K2OsCl4Br2 (Imm2)

The starting structure is that of K2OsCl6 (Fm-3m), with 1/3 of the Cl replaced by Br in one ordered arrangement.

How was it computed?
VASP relaxed the cell in PBEsol, with PBE PAW potentials (Cl, K_sv, Br, Os), a 450 eV cutoff, Gaussian smearing of 0.1 eV. A copy was also relaxed with the machine-learned potential MACE-MPA-0.

Computing times, on virtual CPUs of a shared server
Method | k-points | One run
PBEsol (VASP) | 6×6×6 | 3 min on 6 CPUs
revTPSS (VASP) | 6×6×6 | 7.5 min on 12 CPUs
HSE06 (VASP) | 3×3×3 | 11 min on 16 CPUs
MACE-MPA-0 | n/a | under 1 s on 1 CPU
One run is the wall time to compute the 9-atom cell from scratch, at fixed geometry with those k-points, plus any analysis of its bands, orbitals and charges, which differs between methods.

The density of states is a broadened average over interpolated bands, and can be 20% or more from the value at the Fermi level itself. PBEsol often misses the gap of magnetic compounds like this one. The formation energy's elemental references include the Br2 molecule. The spins were started parallel, and another order may lie lower.

What does the calculation predict?
Property | Method and value
Formation energy (eV/atom) | PBEsol gives −1.135, MACE-MPA-0 gives −1.214
Spin moment per atom (μB) | PBEsol gives 0.22
Volume per atom (Å³) | PBEsol gives 26.78, MACE-MPA-0 gives 29.99
Density of states at E_F (states/eV per atom) | PBEsol gives 0.54

It has no band gap in PBEsol, and the states at the Fermi level are mainly Os d.

What is known of its stability?
At 0 K, MACE-MPA-0 finds a vibration that is very soft or unstable.

Where are the atoms?
{"space_group": "Imm2 (No. 44)", "abc_angstrom": [7.046, 9.784, 6.994], "angles": [90, 90, 90], "sites": [["Cl", "4c", 0.2347, 0, 0.2391], ["Cl", "4d", 0, 0.2374, 0.0029], ["K", "4d", 0, 0.2505, 0.5024], ["Br", "4c", 0.2471, 0, 0.7537], ["Os", "2a", 0, 0, 0.0035]]}